Relaxed structures: AgCu9

Films of AgCu9 with (110) faces were cut to different thicknesses. Each has the bulk's composition, and bare surfaces. Indices refer to the conventional cell of the ordered crystal (P4/mmm). On the cubic axes of the simpler crystal in which Cu and Ag aren't told apart, (110) is of the type {100}. The in-plane lattice was held at the bulk's, and all atoms relaxed.

AgCu9 (P4/mmm), relaxed in PBEsol:
{"group": "P4/mmm", "cell": {"a": 2.588, "c": 17.752}, "sites": [["Ag", "1d", 0.5, 0.5, 0.5], ["Cu", "1a", 0, 0, 0], ["Cu", "2g", 0, 0, 0.1933], ["Cu", "2g", 0, 0, 0.3862], ["Cu", "2h", 0.5, 0.5, 0.0967], ["Cu", "2h", 0.5, 0.5, 0.2899]]}

The (110) surface of AgCu9 (P4/mmm), 3.7 Å film, relaxed in r2SCAN:
20
Lattice="17.8338 0 0 0 3.6776 0 0 0 14.83" pbc="T T F"
Ag 8.917 0 6.346
Cu 1.738 0 6.565
Cu 5.195 0 6.564
Cu 12.639 0 6.564
Cu 16.096 0 6.565
Cu 0 1.839 6.564
Cu 3.466 1.839 6.564
Cu 6.938 1.839 6.594
Cu 10.896 1.839 6.594
Cu 14.368 1.839 6.564
Cu 6.938 0 8.236
Cu 10.896 0 8.236
Cu 0 0 8.266
Cu 3.466 0 8.266
Cu 14.368 0 8.266
Cu 1.738 1.839 8.265
Cu 5.195 1.839 8.266
Cu 12.639 1.839 8.266
Cu 16.096 1.839 8.265
Ag 8.917 1.839 8.484

The (110) surface of AgCu9 (P4/mmm), 3.7 Å film, relaxed in PBEsol:
20
Lattice="17.752 0 0 0 3.6601 0 0 0 14.83" pbc="T T F"
Ag 8.876 0 6.362
Cu 1.734 0 6.567
Cu 5.184 0 6.565
Cu 12.568 0 6.565
Cu 16.018 0 6.567
Cu 0 1.83 6.564
Cu 3.459 1.83 6.565
Cu 6.922 1.83 6.592
Cu 10.83 1.83 6.592
Cu 14.293 1.83 6.565
Cu 6.922 0 8.238
Cu 10.83 0 8.238
Cu 0 0 8.266
Cu 3.459 0 8.265
Cu 14.293 0 8.265
Cu 1.734 1.83 8.263
Cu 5.184 1.83 8.265
Cu 12.568 1.83 8.265
Cu 16.018 1.83 8.263
Ag 8.876 1.83 8.468

The (110) surface of AgCu9 (P4/mmm), 5.5 Å film, relaxed in r2SCAN:
30
Lattice="17.8338 0 0 0 3.6776 0 0 0 16.66" pbc="T T F"
Ag 8.917 0 6.255
Cu 1.735 0 6.574
Cu 5.189 0 6.589
Cu 12.644 0 6.589
Cu 16.099 0 6.574
Cu 0 1.839 6.575
Cu 3.468 1.839 6.574
Cu 6.895 1.839 6.571
Cu 10.939 1.839 6.571
Cu 14.365 1.839 6.574
Cu 0 0 8.33
Cu 3.458 0 8.33
Cu 6.972 0 8.33
Cu 10.862 0 8.33
Cu 14.376 0 8.33
Cu 1.733 1.839 8.33
Cu 5.203 1.839 8.33
Ag 8.917 1.839 8.33
Cu 12.63 1.839 8.33
Cu 16.101 1.839 8.33
Cu 1.735 0 10.087
Cu 5.189 0 10.071
Cu 12.644 0 10.071
Cu 16.099 0 10.087
Cu 0 1.839 10.085
Cu 3.468 1.839 10.086
Cu 6.895 1.839 10.089
Cu 10.939 1.839 10.089
Cu 14.365 1.839 10.086
Ag 8.917 0 10.405

The (110) surface of AgCu9 (P4/mmm), 5.5 Å film, relaxed in PBEsol:
30
Lattice="17.752 0 0 0 3.6601 0 0 0 16.66" pbc="T T F"
Ag 8.876 0 6.28
Cu 1.73 0 6.579
Cu 5.179 0 6.594
Cu 12.573 0 6.594
Cu 16.022 0 6.579
Cu 0 1.83 6.58
Cu 3.46 1.83 6.58
Cu 6.883 1.83 6.574
Cu 10.869 1.83 6.574
Cu 14.292 1.83 6.58
Cu 0 0 8.33
Cu 3.451 0 8.33
Cu 6.955 0 8.33
Cu 10.797 0 8.33
Cu 14.301 0 8.33
Cu 1.728 1.83 8.33
Cu 5.192 1.83 8.33
Ag 8.876 1.83 8.33
Cu 12.56 1.83 8.33
Cu 16.024 1.83 8.33
Cu 1.73 0 10.081
Cu 5.179 0 10.066
Cu 12.573 0 10.066
Cu 16.022 0 10.081
Cu 0 1.83 10.08
Cu 3.46 1.83 10.08
Cu 6.883 1.83 10.086
Cu 10.869 1.83 10.086
Cu 14.292 1.83 10.08
Ag 8.876 0 10.381

The (110) surface of AgCu9 (P4/mmm), 7.3 Å film, relaxed in r2SCAN:
40
Lattice="17.8338 0 0 0 3.6776 0 0 0 18.4901" pbc="T T F"
Ag 8.917 0 6.161
Cu 6.872 1.839 6.532
Cu 10.962 1.839 6.532
Cu 1.737 0 6.591
Cu 5.177 0 6.595
Cu 12.657 0 6.595
Cu 16.097 0 6.591
Cu 0 1.839 6.587
Cu 3.469 1.839 6.602
Cu 14.365 1.839 6.602
Ag 8.917 1.839 8.216
Cu 0 0 8.336
Cu 3.465 0 8.349
Cu 6.961 0 8.297
Cu 10.873 0 8.297
Cu 14.369 0 8.349
Cu 1.726 1.839 8.338
Cu 16.108 1.839 8.338
Cu 5.225 1.839 8.351
Cu 12.609 1.839 8.351
Cu 5.225 0 10.139
Cu 12.609 0 10.139
Cu 3.465 1.839 10.141
Cu 14.369 1.839 10.141
Cu 1.726 0 10.152
Cu 16.108 0 10.152
Cu 0 1.839 10.154
Cu 6.961 1.839 10.193
Cu 10.873 1.839 10.193
Ag 8.917 0 10.274
Cu 0 0 11.903
Cu 3.469 0 11.888
Cu 14.365 0 11.888
Cu 1.737 1.839 11.899
Cu 5.177 1.839 11.895
Cu 12.657 1.839 11.895
Cu 16.097 1.839 11.899
Cu 6.872 0 11.958
Cu 10.962 0 11.958
Ag 8.917 1.839 12.329

The (110) surface of AgCu9 (P4/mmm), 7.3 Å film, relaxed in PBEsol:
40
Lattice="17.752 0 0 0 3.6601 0 0 0 18.4901" pbc="T T F"
Ag 8.876 0 6.197
Cu 6.861 1.83 6.538
Cu 10.891 1.83 6.538
Cu 1.733 0 6.6
Cu 5.167 0 6.601
Cu 12.585 0 6.601
Cu 16.018 0 6.6
Cu 0 1.83 6.597
Cu 3.462 1.83 6.609
Cu 14.29 1.83 6.609
Ag 8.876 1.83 8.229
Cu 0 0 8.341
Cu 6.945 0 8.3
Cu 10.807 0 8.3
Cu 1.724 1.83 8.343
Cu 16.028 1.83 8.343
Cu 3.461 0 8.352
Cu 14.291 0 8.352
Cu 5.215 1.83 8.354
Cu 12.537 1.83 8.354
Cu 1.724 0 10.147
Cu 5.215 0 10.136
Cu 12.537 0 10.136
Cu 16.028 0 10.147
Cu 0 1.83 10.149
Cu 3.461 1.83 10.138
Cu 14.291 1.83 10.138
Cu 6.945 1.83 10.19
Cu 10.807 1.83 10.19
Ag 8.876 0 10.261
Cu 0 0 11.893
Cu 3.462 0 11.881
Cu 14.29 0 11.881
Cu 1.733 1.83 11.89
Cu 5.167 1.83 11.889
Cu 12.585 1.83 11.889
Cu 16.018 1.83 11.89
Cu 6.861 0 11.953
Cu 10.891 0 11.953
Ag 8.876 1.83 12.293
